Relaxed structures: YGa

In YGa, a fraction x of the Ga atoms was replaced by Au. Every composition used one cell of 8 atoms with 4 of these sites, and the atoms and the lattice relaxed.

Y4Ga3Au (Cm), relaxed in r2SCAN (our DFT code):
{"group": "Cm", "cell": {"a": 8.325, "b": 8.431, "c": 5.847, "beta": 110.74}, "sites": [["Au", "2a", 0.1643, 0.5, 0.1657], ["Ga", "2a", 0.1592, 0, 0.1412], ["Ga", "4b", 0.0871, 0.2425, 0.845], ["Y", "2a", 0.2983, 0.5, 0.7183], ["Y", "2a", 0.3131, 0, 0.7235], ["Y", "4b", 0.4454, 0.2518, 0.2806]]}

Y4Ga3Au (Cm), relaxed in HSE06 (our DFT code):
{"group": "Cm", "cell": {"a": 8.32, "b": 8.473, "c": 5.865, "beta": 110.62}, "sites": [["Au", "2a", 0.0863, 0, 0.8381], ["Ga", "2a", 0.0916, 0.5, 0.8596], ["Ga", "4b", 0.1622, 0.2561, 0.153], ["Y", "2a", 0.4385, 0, 0.2775], ["Y", "2a", 0.4504, 0.5, 0.2823], ["Y", "4b", 0.3044, 0.2513, 0.7183]]}

Y2GaAu (Amm2), relaxed in PBEsol (our DFT code):
{"group": "Amm2", "cell": {"a": 4.436, "b": 3.78, "c": 10.992}, "sites": [["Au", "2b", 0.5, 0, 0.5784], ["Ga", "2a", 0, 0, 0.4203], ["Y", "2a", 0, 0, 0.144], ["Y", "2b", 0.5, 0, 0.8574]]}

Y2GaAu (started in Amm2), relaxed in r2SCAN (our DFT code):
{"group": "Pm", "cell": {"a": 3.852, "b": 4.462, "c": 5.87, "beta": 109.14}, "sites": [["Au", "1a", 0.58, 0, 0.1599], ["Ga", "1b", 0.4191, 0.5, 0.8383], ["Y", "1a", 0.8591, 0, 0.7183], ["Y", "1b", 0.1418, 0.5, 0.2835]]}

Y2GaAu (started in Amm2), relaxed in HSE06 (our DFT code):
{"group": "Pm", "cell": {"a": 3.831, "b": 4.49, "c": 5.893, "beta": 108.94}, "sites": [["Au", "1a", 0.578, 0, 0.156], ["Ga", "1b", 0.4208, 0.5, 0.8416], ["Y", "1a", 0.8586, 0, 0.7171], ["Y", "1b", 0.1426, 0.5, 0.2853]]}

Y2GaAu (Amm2), relaxed in LDA (SIESTA):
{"group": "Amm2", "cell": {"a": 4.411, "b": 3.708, "c": 10.888}, "sites": [["Au", "2b", 0.5, 0, 0.5797], ["Ga", "2a", 0, 0, 0.419], ["Y", "2a", 0, 0, 0.1443], ["Y", "2b", 0.5, 0, 0.8572]]}

Y4GaAu3 (Cm), relaxed in r2SCAN (our DFT code):
{"group": "Cm", "cell": {"a": 7.601, "b": 9.105, "c": 5.938, "beta": 112.07}, "sites": [["Au", "2a", 0.4055, 0, 0.1762], ["Au", "4b", 0.3308, 0.2591, 0.832], ["Ga", "2a", 0.4357, 0.5, 0.1638], ["Y", "2a", 0.0417, 0.5, 0.7197], ["Y", "2a", 0.056, 0, 0.7178], ["Y", "4b", 0.1997, 0.2596, 0.2793]]}

Y4GaAu3 (Cm), relaxed in HSE06 (our DFT code):
{"group": "Cm", "cell": {"a": 7.524, "b": 9.217, "c": 5.991, "beta": 113.06}, "sites": [["Au", "2a", 0.4012, 0, 0.1732], ["Au", "4b", 0.3301, 0.2591, 0.8357], ["Ga", "2a", 0.4435, 0.5, 0.164], ["Y", "2a", 0.0382, 0.5, 0.7175], ["Y", "2a", 0.0518, 0, 0.7163], ["Y", "4b", 0.2026, 0.262, 0.2788]]}

YAu (P21/m), relaxed in PBEsol (our DFT code):
{"group": "P2_1/m", "cell": {"a": 3.687, "b": 4.608, "c": 5.713, "beta": 108.22}, "sites": [["Au", "2e", 0.4147, 0.25, 0.8273], ["Y", "2e", 0.1366, 0.25, 0.2784]]}

YAu (P21/m), relaxed in SCAN+rVV10 (VASP):
{"group": "P2_1/m", "cell": {"a": 3.717, "b": 4.598, "c": 5.716, "beta": 108.55}, "sites": [["Au", "2e", 0.413, 0.75, 0.8248], ["Y", "2e", 0.1354, 0.75, 0.2742]]}

YAu (P21/m), relaxed in r2SCAN (our DFT code):
{"group": "P2_1/m", "cell": {"a": 3.736, "b": 4.641, "c": 5.761, "beta": 107.82}, "sites": [["Au", "2e", 0.4139, 0.25, 0.825], ["Y", "2e", 0.1343, 0.25, 0.2766]]}

YAu (P21/m), relaxed in HSE06 (our DFT code):
{"group": "P2_1/m", "cell": {"a": 3.705, "b": 4.7, "c": 5.701, "beta": 105.54}, "sites": [["Au", "2e", 0.4197, 0.25, 0.8278], ["Y", "2e", 0.1242, 0.25, 0.2754]]}

YAu (P21/m), relaxed in LDA (SIESTA):
{"group": "P2_1/m", "cell": {"a": 3.601, "b": 4.57, "c": 5.686, "beta": 108.43}, "sites": [["Au", "2e", 0.413, 0.25, 0.8262], ["Y", "2e", 0.1396, 0.25, 0.2793]]}
